Relaxed structures: HfPtSi

In HfPtSi, one Hf atom in 8 was replaced by Sc, Zr or Nb. All runs used one cell of 24 atoms, in which the atoms and the lattice relaxed.

HfPtSi (Pnma), relaxed in HISS:
{"group": "Pnma", "cell": {"a": 6.553, "b": 3.876, "c": 7.485}, "sites": [["Hf", "4c", 0.0249, 0.75, 0.1775], ["Pt", "4c", 0.1441, 0.75, 0.5647], ["Si", "4c", 0.24, 0.25, 0.3774]]}

Sc substituting for Hf in HfPtSi (Pnma), 1 in 8, relaxed in r2SCAN:
24
Lattice="-6.5669 3.8923 -0.0036 6.5669 3.8923 0.0036 -0.0041 -3.8923 -7.5257" pbc="T T T"
Pt -2.331 0.973 -7.039
Pt 4.248 0.973 -7.033
Si -4.85 0.973 -6.596
Si 1.724 0.973 -6.613
Hf -0.163 -0.971 -6.189
Hf -0.163 2.917 -6.189
Hf -3.447 2.928 -5.11
Hf 3.119 2.91 -5.106
Si -1.567 0.973 -4.687
Si 5.017 0.973 -4.684
Pt 0.944 0.973 -4.261
Pt 0.988 4.865 -4.231
Pt -0.982 -0.98 -3.263
Pt -0.982 2.926 -3.263
Si -5.017 2.929 -2.853
Si 1.55 2.909 -2.85
Sc -3.115 0.973 -2.416
Hf 3.437 0.973 -2.436
Hf 0.165 0.973 -1.326
Hf 0.163 4.865 -1.327
Si -1.719 2.923 -0.912
Si 4.847 2.915 -0.908
Pt -4.242 2.932 -0.51
Pt 2.325 2.907 -0.507

Sc substituting for Hf in HfPtSi (Pnma), 1 in 8, relaxed in PBEsol:
24
Lattice="-6.528 3.8713 -0.0037 6.528 3.8713 0.0037 -0.0042 -3.8713 -7.5013" pbc="T T T"
Pt -2.314 0.968 -7.027
Pt 4.223 0.968 -7.02
Si -4.822 0.968 -6.571
Si 1.713 0.968 -6.585
Hf -0.17 -0.965 -6.17
Hf -0.17 2.9 -6.17
Hf -3.43 2.912 -5.088
Hf 3.098 2.895 -5.084
Si -1.562 0.968 -4.673
Si 4.985 0.968 -4.674
Pt 0.938 0.968 -4.24
Pt 0.977 4.839 -4.213
Pt -0.971 -0.973 -3.262
Pt -0.971 2.909 -3.262
Si -4.981 2.911 -2.836
Si 1.547 2.896 -2.832
Sc -3.095 0.968 -2.411
Hf 3.421 0.968 -2.43
Hf 0.169 0.968 -1.324
Hf 0.167 4.839 -1.325
Si -1.712 2.905 -0.919
Si 4.816 2.902 -0.915
Pt -4.218 2.915 -0.494
Pt 2.31 2.892 -0.491

Sc substituting for Hf in HfPtSi (Pnma), 1 in 8, relaxed in HSE06:
24
Lattice="-6.5677 3.8896 -0.0001 6.5677 3.8896 0.0001 -0.0001 -3.8896 -7.5192" pbc="T T T"
Pt -2.332 0.972 -7.046
Pt 4.244 0.972 -7.038
Si -4.851 0.972 -6.586
Si 1.724 0.972 -6.602
Hf -0.162 -0.969 -6.177
Hf -0.162 2.914 -6.177
Hf -3.444 2.923 -5.101
Hf 3.124 2.911 -5.101
Si -1.573 0.972 -4.684
Si 5.011 0.972 -4.684
Pt 0.937 0.972 -4.25
Pt 0.977 4.862 -4.225
Pt -0.966 -0.98 -3.259
Pt -0.966 2.925 -3.259
Si -5.003 2.924 -2.851
Si 1.565 2.91 -2.851
Sc -3.109 0.972 -2.417
Hf 3.441 0.972 -2.439
Hf 0.166 0.972 -1.329
Hf 0.167 4.862 -1.331
Si -1.72 2.919 -0.909
Si 4.848 2.916 -0.909
Pt -4.243 2.929 -0.502
Pt 2.325 2.905 -0.502

Zr substituting for Hf in HfPtSi (Pnma), 1 in 8, relaxed in r2SCAN:
24
Lattice="-6.5791 3.8845 -0.0003 6.5791 3.8845 0.0003 -0.0004 -3.8845 -7.5331" pbc="T T T"
Pt -2.333 0.971 -7.037
Pt 4.248 0.971 -7.033
Si -4.86 0.971 -6.61
Si 1.724 0.971 -6.618
Hf -0.165 -0.97 -6.205
Hf -0.165 2.912 -6.205
Hf -3.454 2.915 -5.098
Hf 3.125 2.912 -5.098
Si -1.564 0.971 -4.69
Si 5.01 0.971 -4.686
Pt 0.958 0.971 -4.266
Pt 0.953 4.856 -4.267
Pt -0.949 -0.975 -3.277
Pt -0.949 2.917 -3.277
Si -5.016 2.916 -2.843
Si 1.563 2.911 -2.843
Zr -3.128 0.971 -2.434
Hf 3.453 0.971 -2.433
Hf 0.163 0.971 -1.33
Hf 0.164 4.856 -1.333
Si -1.721 2.916 -0.923
Si 4.858 2.91 -0.922
Pt -4.25 2.921 -0.484
Pt 2.329 2.906 -0.484

Zr substituting for Hf in HfPtSi (Pnma), 1 in 8, relaxed in PBEsol:
24
Lattice="-6.5373 3.8669 -0.0002 6.5373 3.8669 0.0002 -0.0002 -3.8669 -7.508" pbc="T T T"
Pt -2.319 0.967 -7.021
Pt 4.219 0.967 -7.019
Si -4.83 0.967 -6.584
Si 1.711 0.967 -6.59
Hf -0.168 -0.965 -6.183
Hf -0.168 2.899 -6.183
Hf -3.436 2.901 -5.081
Hf 3.101 2.899 -5.081
Si -1.556 0.967 -4.678
Si 4.976 0.967 -4.676
Pt 0.951 0.967 -4.243
Pt 0.946 4.834 -4.245
Pt -0.942 -0.97 -3.274
Pt -0.942 2.904 -3.274
Si -4.981 2.902 -2.828
Si 1.556 2.899 -2.828
Zr -3.104 0.967 -2.426
Hf 3.436 0.967 -2.425
Hf 0.166 0.967 -1.327
Hf 0.167 4.834 -1.328
Si -1.709 2.902 -0.925
Si 4.828 2.898 -0.925
Pt -4.221 2.907 -0.476
Pt 2.316 2.894 -0.476

Zr substituting for Hf in HfPtSi (Pnma), 1 in 8, relaxed in HSE06:
24
Lattice="-6.5754 3.8899 0.0001 6.5754 3.8899 -0.0001 0.0002 -3.8899 -7.5156" pbc="T T T"
Pt -2.336 0.972 -7.027
Pt 4.239 0.972 -7.024
Si -4.866 0.972 -6.596
Si 1.713 0.972 -6.601
Hf -0.164 -0.971 -6.182
Hf -0.164 2.916 -6.182
Hf -3.452 2.918 -5.094
Hf 3.124 2.917 -5.094
Si -1.573 0.972 -4.677
Si 4.999 0.972 -4.676
Pt 0.954 0.972 -4.247
Pt 0.948 4.862 -4.25
Pt -0.944 -0.975 -3.276
Pt -0.944 2.92 -3.276
Si -5.002 2.917 -2.836
Si 1.573 2.917 -2.836
Zr -3.126 0.972 -2.421
Hf 3.452 0.972 -2.42
Hf 0.162 0.972 -1.336
Hf 0.163 4.862 -1.337
Si -1.712 2.918 -0.922
Si 4.863 2.917 -0.922
Pt -4.24 2.923 -0.479
Pt 2.335 2.912 -0.479

Zr substituting for Hf in HfPtSi (Pnma), 1 in 8, relaxed in HISS:
24
Lattice="-6.5589 3.877 -0.0002 6.5589 3.877 0.0002 -0.0002 -3.877 -7.4885" pbc="T T T"
Pt -2.332 0.969 -7.002
Pt 4.227 0.969 -6.999
Si -4.854 0.969 -6.571
Si 1.708 0.969 -6.576
Hf -0.163 -0.969 -6.16
Hf -0.163 2.907 -6.16
Hf -3.442 2.908 -5.075
Hf 3.117 2.907 -5.075
Si -1.57 0.969 -4.663
Si 4.985 0.969 -4.66
Pt 0.949 0.969 -4.232
Pt 0.944 4.846 -4.233
Pt -0.941 -0.972 -3.264
Pt -0.941 2.91 -3.264
Si -4.99 2.909 -2.825
Si 1.569 2.907 -2.825
Zr -3.119 0.969 -2.413
Hf 3.442 0.969 -2.413
Hf 0.161 0.969 -1.33
Hf 0.162 4.846 -1.331
Si -1.707 2.909 -0.919
Si 4.852 2.906 -0.919
Pt -4.228 2.913 -0.477
Pt 2.331 2.902 -0.477

Nb substituting for Hf in HfPtSi (Pnma), 1 in 8, relaxed in r2SCAN:
24
Lattice="-6.5396 3.8832 0.0073 6.5396 3.8832 -0.0073 0.0084 -3.8832 -7.5078" pbc="T T T"
Pt -2.297 0.971 -6.984
Pt 4.221 0.971 -7.024
Si -4.828 0.971 -6.612
Si 1.718 0.971 -6.574
Hf -0.17 -0.962 -6.188
Hf -0.17 2.903 -6.188
Hf -3.43 2.9 -5.068
Hf 3.11 2.925 -5.075
Si 4.971 0.971 -4.687
Si -1.553 0.971 -4.612
Pt 0.957 4.854 -4.275
Pt 0.98 0.971 -4.224
Pt -0.934 -0.987 -3.275
Pt -0.934 2.928 -3.275
Si -4.959 2.883 -2.813
Si 1.581 2.942 -2.821
Nb -3.1 0.971 -2.446
Hf 3.452 0.971 -2.418
Hf 0.151 0.971 -1.35
Hf 0.183 4.854 -1.331
Si 4.807 2.924 -0.951
Si -1.733 2.901 -0.943
Pt -4.23 2.911 -0.476
Pt 2.309 2.914 -0.483

Nb substituting for Hf in HfPtSi (Pnma), 1 in 8, relaxed in PBEsol:
24
Lattice="-6.4991 3.8654 0.0057 6.4991 3.8654 -0.0057 0.0066 -3.8654 -7.4823" pbc="T T T"
Pt -2.29 0.966 -6.972
Pt 4.194 0.966 -7.009
Si -4.801 0.966 -6.584
Si 1.703 0.966 -6.547
Hf -0.173 -0.958 -6.165
Hf -0.173 2.891 -6.165
Hf -3.414 2.89 -5.054
Hf 3.085 2.909 -5.059
Si 4.938 0.966 -4.674
Si -1.55 0.966 -4.607
Pt 0.968 0.966 -4.203
Pt 0.95 4.832 -4.248
Pt -0.93 -0.979 -3.269
Pt -0.93 2.912 -3.269
Si -4.926 2.87 -2.802
Si 1.573 2.928 -2.808
Nb -3.075 0.966 -2.433
Hf 3.433 0.966 -2.408
Hf 0.156 0.966 -1.346
Hf 0.183 4.832 -1.324
Si -1.718 2.888 -0.944
Si 4.781 2.91 -0.949
Pt -4.202 2.895 -0.47
Pt 2.297 2.903 -0.475

Nb substituting for Hf in HfPtSi (Pnma), 1 in 8, relaxed in HSE06:
24
Lattice="-6.5451 3.8764 0.0095 6.5451 3.8764 -0.0095 0.011 -3.8764 -7.4987" pbc="T T T"
Pt -2.3 0.969 -6.977
Pt 4.213 0.969 -7.023
Si -4.833 0.969 -6.602
Si 1.71 0.969 -6.563
Hf -0.166 -0.963 -6.183
Hf -0.166 2.901 -6.183
Hf -3.434 2.895 -5.063
Hf 3.111 2.92 -5.072
Si 4.969 0.969 -4.685
Si -1.56 0.969 -4.606
Pt 0.95 4.846 -4.262
Pt 0.98 0.969 -4.206
Pt -0.922 -0.982 -3.28
Pt -0.922 2.92 -3.28
Si -4.952 2.872 -2.803
Si 1.593 2.943 -2.813
Nb -3.104 0.969 -2.44
Hf 3.46 0.969 -2.412
Hf 0.153 0.969 -1.35
Hf 0.179 4.846 -1.329
Si 4.814 2.923 -0.958
Si -1.731 2.891 -0.948
Pt -4.227 2.903 -0.469
Pt 2.318 2.912 -0.478
